Cr20Mn3P6 (Fm-3m)

The starting structure is that of Mn3Ni20P6 (Fm-3m), with Ni replaced by Cr.

VASP relaxed the atoms and the lattice in PBE, with PBE PAW potentials (P, Cr_pv, Mn_pv), a 520 eV cutoff, Gaussian smearing of 0.1 eV and 4×4×4 k-points along the computed cell's own vectors. The spins are collinear and spin–orbit coupling is left out, so no moment has an orbital part. An atom's moment is the part within a sphere round it, so the atoms' moments needn't add up to the cell's. In a test, such moments on V to Ni lay typically 0.2 to 0.4 μB from measured ordered moments. In a test, a search of spin orders like the one below ended with antiparallel spins for three in four known antiferromagnets, and with parallel ones for seven in eight ferromagnets.

Computing times, on virtual CPUs of a shared server
Method | k-points | Work | Runs | Total CPU time
PBE (VASP) | 4×4×4 | 1 cell of 29 atoms, relaxed | 6 | 13 h
A total includes any relaxation, mostly from another method's geometry, and further runs for band edges, spin states, other properties or references, whose cells and meshes can differ.

The PBE formation energy is against the pure elements, each relaxed by the same method, and has no fitted corrections. In a test on known compounds, such values lay typically 0.05 eV per atom from measured enthalpies, and over 0.18 in one case of ten. It doesn't show whether the crystal is stable against other compounds.

Property | Method and value
Net spin moment of the 29-atom cell | PBE gives 1.57 μB
Formation energy | PBE gives −0.142 eV/atom
Volume | PBE gives 12.04 Å³ per atom

In PBE the state given has antiparallel spins that don't cancel, and no gap or one of under 0.1 eV. Its spins started with sizes of 3 μB on Cr and 4 μB on Mn. The crystal was first relaxed from a start with parallel spins, and two other patterns of signs were then tried at that geometry. The first state is the one given. The nearest other had antiparallel spins that don't cancel, with a net moment of 1.97 μB for this cell, and lay within 1 meV per atom of Cr or Mn of it, above or below. So small a difference leaves the true order open. The relaxation kept the symmetry of the atoms and their starting spins. Any distortions of under 0.02 Å were then averaged out.

The crystal is cubic (Fm-3m). Its 29-atom cell in extended XYZ format, in Å:
29
Lattice="0 5.5886 5.5886 5.5886 0 5.5886 5.5886 5.5886 0" pbc="T T T"
P 5.589 8.027 5.589
P 5.589 3.15 5.589
P 8.027 5.589 5.589
P 5.589 5.589 3.15
P 5.589 5.589 8.027
P 3.15 5.589 5.589
Cr 7.032 7.032 4.145
Cr 7.032 7.032 7.032
Cr 1.962 0 1.962
Cr 0 1.962 1.962
Cr 5.589 3.627 1.962
Cr 4.145 7.032 7.032
Cr 3.627 5.589 1.962
Cr 1.962 1.962 0
Cr 1.962 3.627 5.589
Cr 5.589 1.962 3.627
Cr 3.627 3.627 0
Cr 3.627 1.962 5.589
Cr 0 3.627 3.627
Cr 3.627 0 3.627
Cr 7.032 4.145 7.032
Cr 4.145 4.145 7.032
Cr 4.145 7.032 4.145
Cr 7.032 4.145 4.145
Cr 4.145 4.145 4.145
Cr 1.962 5.589 3.627
Mn 8.383 8.383 8.383
Mn 2.794 2.794 2.794
Mn 0 0 0

Spin moments in μB, in the same order of atoms:
PBE: 0.02 0.02 0.02 0.02 0.02 0.02 −0.41 −0.41 −0.02 −0.02 −0.02 −0.41 −0.02 −0.02 −0.02 −0.02 −0.02 −0.02 −0.02 −0.02 −0.41 −0.41 −0.41 −0.41 −0.41 −0.02 0.92 0.92 3.31